Relaxed structures: BeGeCTe

One point defect at a time was put into strained BeGeCTe: Be vacancy; Te vacancy. The perfect cell has 32 atoms. Its lattice was held, and the atoms relaxed.

BeGeCTe (I212121), under +3% of biaxial strain in the (010) plane (on the ordered crystal's own axes), relaxed in PBEsol (GPAW):
{"group": "I2_12_12_1", "cell": {"a": 4.794, "b": 5.055, "c": 11.209}, "sites": [["Be", "4c", 0, 0.25, 0.8204], ["C", "4a", 0.2355, 0, 0.75], ["Ge", "4c", 0, 0.25, 0.3327], ["Te", "4b", 0.25, 0.4705, 0]]}

A neutral Be vacancy in BeGeCTe (I212121), under +3% of biaxial strain in the (010) plane (on the ordered crystal's own axes), 32-atom cell, relaxed in PBEsol (GPAW):
31
Lattice="5.055 0 4.7944 -5.055 0 4.7944 0 -11.2092 4.7944" pbc="T T T"
Ge 1.267 -1.877 2.374
Te 2.706 -0.014 3.613
C 0.01 -2.783 3.662
Be 1.264 -3.541 4.794
Be -1.286 -1.997 4.763
Be 3.814 -1.997 4.826
Ge -1.291 -7.578 4.915
C -2.518 -2.808 5.915
C 2.518 -2.783 5.927
Te 0.16 -5.618 6.005
Te -0.178 -0.014 5.976
Te -0.182 -11.179 6.12
Be -3.87 -7.653 7.225
Be 1.342 -7.653 7.159
Ge -1.264 -3.722 7.192
Ge 3.791 -3.708 7.192
Ge 1.26 -1.877 7.215
Te -2.345 -11.179 8.264
C 5.01 -8.436 8.379
C 0.2 -8.275 8.378
Te -2.688 -5.618 8.378
Te 2.424 -5.597 8.401
C -0.009 -2.808 8.469
Ge -1.237 -7.578 9.468
Ge -3.791 -9.391 9.589
Ge 1.264 -9.347 9.589
Be 1.264 -3.613 9.589
C -2.483 -8.436 10.799
C 2.327 -8.275 10.8
Te 0.103 -5.597 10.777
Be -1.264 -9.198 11.986

A neutral Te vacancy in BeGeCTe (I212121), under +3% of biaxial strain in the (010) plane (on the ordered crystal's own axes), 32-atom cell, relaxed in PBEsol (GPAW):
{"group": "C2", "cell": {"a": 9.589, "b": 10.11, "c": 12.191, "beta": 113.16}, "sites": [["Be", "4c", 0.2119, 0.258, 0.6831], ["Be", "4c", 0.2144, 0.0014, 0.1822], ["Be", "4c", 0.2145, 0.503, 0.1927], ["Be", "4c", 0.2233, 0.7484, 0.6845], ["C", "4c", 0.1302, 0.8777, 0.2523], ["C", "4c", 0.1306, 0.3757, 0.2531], ["C", "4c", 0.1309, 0.1278, 0.748], ["C", "4c", 0.1344, 0.6254, 0.7475], ["Ge", "4c", 0.0131, 0.4731, 0.3442], ["Ge", "4c", 0.0397, 0.2515, 0.8315], ["Ge", "4c", 0.044, 0.7503, 0.8258], ["Ge", "4c", 0.0444, 0.0055, 0.3366], ["Te", "2a", 0, 0.1092, 0], ["Te", "2a", 0, 0.6137, 0], ["Te", "2b", 0, 0.8579, 0.5], ["Te", "4c", 0.2445, 0.639, 0.4928], ["Te", "4c", 0.248, 0.3927, 0.9981]]}
